YAl4N5 (I4/mmm)

This crystal was built from YSc4N5 (I4/mmm; itself made from ScN by substitution) by replacing Sc by Al.

Method
r2SCAN: meta-GGA DFT (our DFT code), gave the structure
HSE06: hybrid DFT (our DFT code), at the r2SCAN geometry
PBEsol: plane-wave DFT (our DFT code), relaxed for itself

Computing times, on virtual CPUs of a shared Intel Xeon (Granite Rapids) server
Method | k-points | One run
r2SCAN (our DFT code) | 8×8×8 | 43 s on 1 CPU
r2SCAN (VASP) | 8×8×8 | not given
PBEsol (our DFT code) | 8×8×8 | 25 s on 1 CPU
r2SCAN+rVV10 (VASP) | 8×8×8 | not given
HSE06 (our DFT code) | 5×5×5 | 2.3 min on 2 CPUs
One run is the wall time to compute the 10-atom cell from scratch, at fixed geometry with those k-points, plus any analysis of its bands, orbitals and charges, which differs between methods.

A machine-learned potential finds that this structure, once disturbed, distorts and gains at least 23 meV per atom.

Structure
{"space_group": "I4/mmm (No. 139)", "abc_angstrom": [3.092, 3.092, 20.766], "angles": [90, 90, 90], "sites": [["N", "4e", 0, 0, 0.1122], ["N", "4e", 0, 0, 0.2965], ["N", "2b", 0, 0, 0.5], ["Al", "4e", 0, 0, 0.3892], ["Al", "4e", 0, 0, 0.2043], ["Y", "2a", 0, 0, 0]]}

Y has 6 N at 2.19 to 2.33 Å; Al has 6 N at 1.91 to 2.30 Å.

Stability
At 0 K, r2SCAN finds it unstable, with imaginary vibration at the zone centre (down to 185i cm⁻¹).

Properties
Property | r2SCAN | HSE06 | PBEsol
Band gap (eV) | 1.16 | 1.81 | 0.57
Formation energy (eV/atom) | −1.260 | n/a | −1.192
Volume per atom (Å³) | 9.93 | n/a | 9.89
Bulk modulus (GPa) | n/a | n/a | 211
Harmonic-mean electron mass (m_e) | 0.249 | n/a | 0.170
Harmonic-mean hole mass (m_e) | 0.33 | n/a | 0.25

In r2SCAN the gap is direct; the valence edge is mainly N p; the conduction edge is mainly Y d.